Y4PdZn (P4/mmm)

Y4PdZn was modelled from Y4AgZn (P4/mmm) by replacing Ag by Au, then replacing Au by Pd.

How was it computed?
r2SCAN: meta-GGA DFT (our DFT code), gave the structure
HSE06: hybrid DFT (our DFT code), relaxed for itself
PBEsol: plane-wave DFT (our DFT code), relaxed for itself
SevenNet-0: machine-learned potential, relaxed for itself

Computing times, on virtual CPUs of a shared Intel Xeon server
Method | k-points | One run
r2SCAN (our DFT code) | 11×11×3 | 49 s on 1 CPU
PBEsol (our DFT code) | 11×11×3 | 39 s on 1 CPU
rSCAN (VASP) | 11×11×3 | not given
OFR2 (VASP) | 11×11×3 | not given
HSE06 (our DFT code) | 9×9×3 | 54 s on 4 CPUs
SevenNet-0 | n/a | under 1 s on 1 CPU
One run is the wall time to compute the 6-atom cell from scratch, at fixed geometry with those k-points, plus any analysis of its bands, orbitals and charges, which differs between methods.

HSE06 tends to make a metal's bands too wide and its moments too large, so a GGA is often nearer to measurement. The density of states is a broadened average over interpolated bands, and can be 20% or more from the value at the Fermi level itself.

What does the calculation predict?
Property | Method and value
Formation energy (eV/atom) | r2SCAN gives −0.415, HSE06 gives −0.459, PBEsol gives −0.378, SevenNet-0 gives −0.427
Volume per atom (Å³) | r2SCAN gives 26.24, HSE06 gives 26.52, PBEsol gives 24.91, SevenNet-0 gives 26.09
Bulk modulus (GPa) | HSE06 gives 57, PBEsol gives 58, SevenNet-0 gives 55
Density of states at E_F (states/eV per atom) | r2SCAN gives 0.99, HSE06 gives 0.65, PBEsol gives 1.20
Shear modulus (GPa) | HSE06 gives 32, PBEsol gives 29, SevenNet-0 gives 14
Debye temperature from elasticity (K) | HSE06 gives 268, PBEsol gives 255, SevenNet-0 gives 180

It has no band gap in r2SCAN, and the states at the Fermi level are mainly Y d. It has none in HSE06 either.

What is known of its stability?
At 0 K, r2SCAN finds no imaginary vibration at the zone centre.

Where are the atoms?
{"space_group": "P4/mmm (No. 123)", "abc_angstrom": [3.56, 3.56, 12.423], "angles": [90, 90, 90], "sites": [["Zn", "1d", 0.5, 0.5, 0.5], ["Y", "2g", 0, 0, 0.3602], ["Y", "2h", 0.5, 0.5, 0.1343], ["Pd", "1a", 0, 0, 0]]}